Crystal record: Li3Cl2Br (P3m1)

The starting structure is that of LiCl (P6_3mc), with 1/3 of the Cl replaced by Br in one ordered arrangement.

Structure relaxed by PBE in the program GPAW. Also run on that structure: LDA (VASP). Relaxed separately: the machine-learned potential PET-OMat-S.

The formation energy's elemental references include the Br2 molecule.

Trigonal, P3m1 (No. 156), with a = 4.023 Å, c = 19.338 Å
Li 1c (2/3, 1/3, 0.7183), 1b (1/3, 2/3, 0.8777), 1c (2/3, 1/3, 0.3779), 1b (1/3, 2/3, 0.5369), 1c (2/3, 1/3, 0.0373), 1b (1/3, 2/3, 0.1965)
Cl 1c (2/3, 1/3, 0.8417), 1c (2/3, 1/3, 0.5012), 1c (2/3, 1/3, 0.1609), 1b (1/3, 2/3, 0.0013)
Br 1b (1/3, 2/3, 0.6703), 1b (1/3, 2/3, 0.3300)

Property | Method and value
Formation energy (eV/atom) | PBE gives −1.796, PET-OMat-S gives −1.881
Bulk modulus (GPa) | PBE gives 23, PET-OMat-S gives 22
Mean electronic permittivity | LDA gives 2.63
Shear modulus (GPa) | PBE gives 8, PET-OMat-S gives 8

At 0 K, PBE finds no imaginary vibration at the zone centre.

Computing times, on virtual CPUs of a shared server
Method | k-points | One run
PBE (GPAW) | 7×7×1 | 47 s on 2 CPUs
LDA (VASP) | 7×7×1 | not given
r2SCAN (VASP) | 7×7×1 | not given
PBE0 (VASP) | 4×4×1 | not given
PET-OMat-S | n/a | under 1 s on 1 CPU
One run is the wall time to compute the 12-atom cell from scratch, at fixed geometry with those k-points, plus any analysis of its bands, orbitals and charges, which differs between methods.